Relaxed structures: Ba2Hf2Se3Te3

In Ba2Hf2Se3Te3 at 2 GPa, every Hf atom was replaced by Ti or Sn. Each began in the structure of Ba2Hf2Se3Te3, and the atoms and the lattice relaxed at 2 GPa within its symmetry.

Ba2Ti2Se3Te3 (P-6m2), at 2 GPa, relaxed in PBE (GPAW):
{"group": "P-6m2", "cell": {"a": 7.274, "c": 6.156}, "sites": [["Ba", "1d", "1/3", "2/3", 0.5], ["Ba", "1e", "2/3", "1/3", 0], ["Se", "3k", 0.3359, 0.1679, 0.5], ["Te", "3j", 0.1763, 0.3526, 0], ["Ti", "2g", 0, 0, 0.2664]]}

Ba2Sn2Se3Te3 (P-6m2), at 2 GPa, relaxed in PBE (GPAW):
{"group": "P-6m2", "cell": {"a": 7.269, "c": 6.893}, "sites": [["Ba", "1d", "1/3", "2/3", 0.5], ["Ba", "1e", "2/3", "1/3", 0], ["Se", "3k", 0.3563, 0.1782, 0.5], ["Sn", "2g", 0, 0, 0.2746], ["Te", "3j", 0.1854, 0.3708, 0]]}
